Relaxed structures from a DFT study of Si on Hf's site in HfZrO4 (Cmmm)

They can include metastable forms and reference structures, such as a clean host or a free molecule. Learned potentials proposed many of the starting structures, and made any amorphous part.

A periodic cell (Hf11O48SiZr12, charge +1, net moment 1 μB), relaxed in DD-RSH-CAM:
72
Lattice="6.855 -6.8707 0 -6.855 -6.8707 0 0 0 -9.7154" pbc="T T T"
O -0.045 -12.526 -8.349
O -0.045 -1.218 -8.347
Zr -0.016 -10.369 -8.128
O -3.46 -8.957 -8.114
O 3.438 -8.982 -8.096
O 0 -8.208 -8.1
Zr 3.498 -6.872 -8.104
O 0 -5.536 -8.1
O -3.46 -4.787 -8.114
O 3.437 -4.762 -8.096
Zr -0.016 -3.375 -8.128
Zr -3.331 -6.872 -8.028
O -1.334 -10.357 -6.493
O 1.311 -10.376 -6.5
Hf 3.414 -10.308 -6.481
Hf -6.844 -6.873 -6.543
O -4.756 -6.872 -6.497
O -2.094 -6.872 -6.467
Hf 0.057 -6.872 -6.488
O 2.141 -6.872 -6.495
O 4.79 -6.872 -6.477
O -1.334 -3.388 -6.492
O 1.311 -3.368 -6.5
Hf 3.414 -3.436 -6.481
O 0.014 -12.441 -4.859
Zr -0.012 -10.326 -4.859
O -3.414 -8.974 -4.859
O 3.391 -8.987 -4.859
O 0.029 -8.206 -4.859
Zr -3.475 -6.872 -4.858
Zr 3.447 -6.872 -4.859
O 0.029 -5.538 -4.859
O -3.414 -4.77 -4.859
O 3.391 -4.757 -4.859
Zr -0.012 -3.419 -4.859
O 0.014 -1.302 -4.86
O -2.093 -6.872 -3.251
O -1.335 -10.356 -3.226
O 1.311 -10.377 -3.218
Hf 3.414 -10.308 -3.237
Hf -6.844 -6.872 -3.175
O -4.756 -6.872 -3.221
Hf 0.058 -6.872 -3.23
O 2.141 -6.872 -3.223
O 4.791 -6.872 -3.242
O -1.335 -3.388 -3.226
O 1.311 -3.367 -3.218
Hf 3.414 -3.435 -3.237
Zr -3.33 -6.872 -1.691
Zr -0.017 -10.367 -1.591
O -3.46 -8.957 -1.605
O 3.438 -8.982 -1.623
O 0.001 -8.208 -1.619
Zr 3.498 -6.872 -1.615
O 0 -5.536 -1.619
O -3.46 -4.787 -1.605
O 3.437 -4.762 -1.623
Zr -0.016 -3.375 -1.591
O -0.045 -12.526 -1.371
O -0.045 -1.218 -1.371
O -1.349 -10.275 -0.002
O 1.324 -10.292 -0.002
Hf 3.418 -10.3 -0.002
O -5.054 -6.872 -0.002
O -2.138 -6.872 -0.002
Hf 0.046 -6.872 -0.002
O 2.162 -6.872 -0.002
O 4.915 -6.872 -0.002
Si 6.686 -6.871 -0.001
O -1.349 -3.469 -0.002
O 1.323 -3.452 -0.002
Hf 3.418 -3.444 -0.002

A periodic cell (Hf11O48SiZr12, charge -2), relaxed in DD-RSH-CAM:
72
Lattice="6.855 -6.8707 0 -6.855 -6.8707 0 0 0 -9.7154" pbc="T T T"
Hf 0.028 -6.87 -9.706
Zr -3.43 -6.87 -8.151
Zr -0.009 -10.319 -8.087
O -3.433 -8.994 -8.102
O 3.454 -8.976 -8.118
O 0.017 -8.171 -8.094
Zr 3.482 -6.87 -8.142
O 0.017 -5.569 -8.094
O 3.454 -4.765 -8.119
O -3.433 -4.747 -8.102
Zr -0.009 -3.421 -8.087
O -0.055 -12.205 -7.764
O -0.054 -1.537 -7.762
Hf -6.832 -6.87 -6.56
Hf -3.427 -10.305 -6.484
O -4.726 -6.87 -6.497
Hf 0.002 -6.87 -6.485
O 2.119 -6.87 -6.531
O 4.738 -6.87 -6.497
Hf -3.427 -3.436 -6.484
O -1.355 -10.193 -6.431
O 1.352 -10.216 -6.449
O -2.072 -6.87 -6.449
O -1.355 -3.548 -6.431
O 1.352 -3.525 -6.449
Zr 0.003 -10.313 -4.871
O -3.469 -8.979 -4.862
O 3.439 -8.979 -4.863
Zr -3.426 -6.87 -4.878
Zr 3.42 -6.87 -4.909
O -3.469 -4.761 -4.862
O 3.439 -4.762 -4.863
Zr 0.003 -3.428 -4.871
O -0.006 -12.39 -4.84
O 0.031 -8.195 -4.846
O 0.031 -5.546 -4.846
O -0.006 -1.351 -4.84
Hf 3.42 -10.311 -3.25
O -2.076 -6.87 -3.292
O 2.081 -6.87 -3.288
O 4.723 -6.87 -3.288
Hf 6.849 -6.87 -3.3
Hf 3.42 -3.43 -3.25
O -1.345 -10.277 -3.246
O 1.324 -10.329 -3.217
O -4.759 -6.87 -3.233
Hf -0.016 -6.87 -3.244
O -1.345 -3.464 -3.246
O 1.324 -3.412 -3.218
O -0.167 -12.46 -1.658
Zr 3.389 -6.87 -1.689
O -0.167 -1.282 -1.66
Zr -0.027 -10.333 -1.618
O -3.406 -8.989 -1.638
O 3.403 -8.981 -1.639
O 0.016 -8.212 -1.628
Zr -3.411 -6.87 -1.601
O 0.016 -5.528 -1.628
O -3.405 -4.752 -1.638
O 3.403 -4.759 -1.639
Zr -0.027 -3.408 -1.618
Si 6.548 -6.87 -0.366
O 4.737 -6.87 -0.128
O -1.347 -10.293 -0.011
O 1.322 -10.323 -0.021
Hf 3.413 -10.315 -0.015
O -4.538 -6.87 -0.028
O -2.01 -6.87 -0.013
O 2.121 -6.87 -0.018
O -1.347 -3.447 -0.011
O 1.322 -3.417 -0.021
Hf 3.413 -3.425 -0.016

A periodic cell (Hf11O48SiZr12, charge +3, net moment 1 μB), relaxed in HSE06:
72
Lattice="6.855 -6.8707 0 -6.855 -6.8707 0 0 0 -9.7154" pbc="T T T"
O 2.143 -6.879 -9.71
O 1.336 -3.413 -9.706
O -6.111 -6.518 -9.029
O 0.137 -12.454 -8.135
Zr 0.037 -10.21 -8.13
O 3.463 -8.978 -8.114
O -3.452 -8.941 -8.116
O 0.014 -8.189 -8.107
Zr 3.488 -6.879 -8.078
O -0.019 -5.61 -8.096
O -3.451 -4.812 -8.115
O 3.45 -4.776 -8.12
Zr 0.036 -3.577 -8.105
Zr -3.202 -6.875 -7.966
O -0.306 -1.495 -7.864
O -1.301 -10.377 -6.519
O 1.34 -10.309 -6.491
O -4.72 -6.893 -6.523
Hf 0.119 -6.891 -6.452
O 2.172 -6.882 -6.504
O 4.827 -6.81 -6.478
O 1.355 -3.488 -6.482
Hf 3.439 -3.459 -6.484
Hf -3.427 -3.438 -6.482
O -1.317 -3.447 -6.488
Hf -6.799 -6.891 -6.446
O -2.027 -6.882 -6.424
Zr 0.004 -10.3 -4.87
O -3.413 -8.971 -4.879
O 3.445 -8.98 -4.869
O 0.06 -8.21 -4.861
Zr -3.494 -6.878 -4.871
Zr 3.533 -6.872 -4.866
O 0.062 -5.553 -4.865
O -3.416 -4.781 -4.866
Zr 0.022 -3.463 -4.86
O 0.06 -1.334 -4.861
O 0.051 -12.441 -4.848
O 3.439 -4.767 -4.847
Hf -6.799 -6.893 -3.311
O -2.025 -6.871 -3.321
Hf 0.091 -6.866 -3.268
O 2.143 -6.874 -3.265
Hf -3.425 -10.297 -3.246
O -1.327 -10.287 -3.249
O 1.334 -10.341 -3.234
O -4.716 -6.883 -3.196
O 4.813 -6.915 -3.225
Hf -3.424 -3.434 -3.249
O -1.314 -3.413 -3.227
O 1.331 -3.377 -3.22
Zr -3.181 -6.871 -1.773
Zr 3.387 -6.871 -1.669
O -0.131 -12.448 -1.607
Zr -0.001 -10.27 -1.633
O 3.449 -8.979 -1.617
O -3.445 -8.927 -1.598
O -0.006 -8.185 -1.633
O 0.024 -5.54 -1.629
O -3.454 -4.817 -1.613
O 3.432 -4.764 -1.629
Zr 0 -3.449 -1.603
O 0.02 -1.195 -1.444
Si 6.448 -6.781 -0.529
O 4.905 -6.819 -0.053
Hf -3.408 -10.305 -0.006
O -1.318 -10.296 -0.001
O 1.34 -10.314 -0.026
O -2.125 -6.876 -0.007
Hf 0.058 -6.875 -0.025
Hf -3.412 -3.451 -0.008
O -1.32 -3.503 -0.014

A periodic cell (Hf11O48SiZr12, charge +3, net moment 1 μB), relaxed in DD-RSH-CAM:
72
Lattice="6.855 -6.8707 0 -6.855 -6.8707 0 0 0 -9.7154" pbc="T T T"
O -1.314 -10.292 -9.714
O 1.329 -3.416 -9.696
O -6.157 -6.506 -9.033
O 0.142 -12.441 -8.127
Zr 0.04 -10.206 -8.128
O 3.468 -8.981 -8.115
O -3.435 -8.943 -8.114
O 0.018 -8.19 -8.106
Zr 3.488 -6.88 -8.082
O -0.012 -5.623 -8.099
O -3.445 -4.811 -8.115
O 3.453 -4.774 -8.121
Zr 0.026 -3.602 -8.095
Zr -3.201 -6.875 -7.964
O -0.315 -1.501 -7.859
O -1.294 -10.366 -6.514
O 1.34 -10.303 -6.491
O -4.713 -6.892 -6.518
Hf 0.122 -6.894 -6.45
O 2.177 -6.884 -6.51
O 4.824 -6.818 -6.482
O -1.311 -3.474 -6.478
O 1.349 -3.491 -6.486
Hf 3.442 -3.46 -6.484
Hf -3.417 -3.44 -6.481
Hf -6.798 -6.869 -6.437
O -2.03 -6.881 -6.43
Zr 0.009 -10.291 -4.869
O -3.414 -8.975 -4.879
O 3.448 -8.985 -4.869
O 0.062 -8.206 -4.862
Zr -3.486 -6.882 -4.872
Zr 3.53 -6.874 -4.871
O 0.07 -5.556 -4.863
O -3.422 -4.78 -4.862
Zr 0.02 -3.462 -4.858
O 0.058 -1.327 -4.866
O 0.052 -12.441 -4.845
O 3.442 -4.765 -4.849
O -1.321 -10.287 -3.251
Hf -6.802 -6.898 -3.307
O -2.026 -6.871 -3.316
Hf 0.096 -6.864 -3.268
O 2.147 -6.877 -3.268
Hf -3.425 -10.299 -3.247
O 1.33 -10.336 -3.231
O -4.71 -6.885 -3.203
O 4.805 -6.907 -3.236
Hf -3.421 -3.431 -3.248
O -1.307 -3.414 -3.222
O 1.327 -3.378 -3.216
Zr -3.178 -6.871 -1.776
Zr 3.389 -6.871 -1.675
O -0.145 -12.451 -1.614
Zr -0.005 -10.269 -1.632
O 3.447 -8.981 -1.617
O -3.433 -8.93 -1.601
O -0.003 -8.186 -1.635
O 0.029 -5.546 -1.627
O -3.443 -4.815 -1.617
O 3.429 -4.76 -1.63
Zr 0.001 -3.454 -1.594
O -0.009 -1.179 -1.449
Si 6.432 -6.771 -0.534
O 4.896 -6.809 -0.067
Hf -3.409 -10.305 -0.006
O 1.335 -10.305 -0.026
O -2.134 -6.877 -0.007
Hf 0.063 -6.883 -0.028
O 2.151 -6.882 0.001
Hf -3.41 -3.451 -0.009
O -1.317 -3.512 -0.011
